Tetragonal Sr5CaZn4 from first principles

The starting structure is a calculated one from the Alexandria database (agm006043581).

Structure relaxed by r2SCAN in our DFT code. Also run on that structure: the hybrid HSE06 (our DFT code). Relaxed separately: PBEsol (our DFT code) and the machine-learned potential PET-OMAD-S.

Computing times, on virtual CPUs of a shared AMD EPYC server
Method | k-points | One run
r2SCAN (our DFT code) | 9×9×2 | 95 s on 1 CPU
r2SCAN (GPAW) | 9×9×2 | not given
PBEsol (our DFT code) | 9×9×2 | 54 s on 1 CPU
r2SCAN+D3(BJ)-ATM (our DFT code) | 9×9×2 | 77 s on 1 CPU
HSE06 (our DFT code) | 9×9×2 | 51 s on 8 CPUs
PET-OMAD-S | n/a | under 1 s on 1 CPU
One run is the wall time to compute the 10-atom cell from scratch, at fixed geometry with those k-points, plus any analysis of its bands, orbitals and charges, which differs between methods.

HSE06 tends to make a metal's bands too wide and its moments too large, so a GGA is often nearer to measurement. The density of states is a broadened average over interpolated bands, and can be 20% or more from the value at the Fermi level itself.

The crystal is tetragonal (P4/mmm). Its primitive cell in POSCAR format:
Sr5CaZn4
1.0
3.9174 0 0
0 3.9174 0
0 0 21.5311
Ca Zn Sr
1 4 5
Direct
0.5 0.5 0.5
0.5 0.5 0.0887
0.5 0.5 0.9113
0.5 0.5 0.2702
0.5 0.5 0.7298
0 0 0
0 0 0.1791
0 0 0.8209
0 0 0.3554
0 0 0.6446

Property | r2SCAN | HSE06 | PBEsol | PET-OMAD-S
Formation energy (eV/atom) | −0.135 | n/a | −0.115 | −0.124
Volume per atom (Å³) | 33.04 | n/a | 31.32 | 31.40
Bulk modulus (GPa) | n/a | n/a | 24 | 23
Density of states at E_F (states/eV per atom) | 0.80 | 0.71 | 0.77 | n/a
Shear modulus (GPa) | n/a | n/a | 16 | 17
Debye temperature from elasticity (K) | n/a | n/a | 209 | 216
Highest phonon at Γ (cm⁻¹) | n/a | n/a | 132 | 129

It has no band gap in r2SCAN, and the states at the Fermi level are mainly Sr d and Zn p. It has none in HSE06 either.

At 0 K, PBEsol finds no imaginary vibration at the zone centre.